Tetragonal SnAs2S2Te2 from first principles

This crystal was modelled from SnSb2S2Te2 (I-4m2; itself made from GeSb2Te4 by substitution) by replacing Sb by As.

How was it computed?
PBE: plane-wave DFT (VASP), gave the structure
PET-MAD-S 1.6: machine-learned potential, relaxed for itself

Computing times, on virtual CPUs of a shared server
Method | k-points | One run
PBE (VASP) | 8×8×8 | 3.3 min on 1 CPU
PET-MAD-S 1.6 | n/a | 1.2 s on 1 CPU
One run is the wall time to compute the 7-atom cell from scratch, at fixed geometry with those k-points, plus any analysis of its bands, orbitals and charges, which differs between methods.

A machine-learned potential finds that this structure, once disturbed, distorts and gains at least 196 meV per atom. The density of states is a broadened average over interpolated bands, and can be 20% or more from the value at the Fermi level itself. In a related crystal, the density of states at E_F still moved on a denser k-mesh. The formation energy's elemental references include the S8 molecule.

Where are the atoms?
Tetragonal, I-4m2 (No. 119), with a = 5.837 Å, c = 10.613 Å
S 4e (0, 0, 0.2592)
Sn 2a (0, 0, 0)
As 2b (0, 0, 1/2), 2d (1/2, 0, 1/4)
Te 4f (0, 1/2, 0.0230)

What is known of its stability?
At 0 K, PET-MAD-S 1.6 finds it unstable, with imaginary vibration at the zone centre (down to 240i cm⁻¹). In PBE it is unstable against its elements.

What does the calculation predict?
Formation energy (eV/atom): PBE gives 0.128, PET-MAD-S 1.6 gives 0.125
Volume per atom (Å³): PBE gives 25.83, PET-MAD-S 1.6 gives 25.34
Density of states at E_F (states/eV per atom): PBE gives 0.60

It has no band gap in PBE, and the states at the Fermi level are mainly As p, Te p and S p.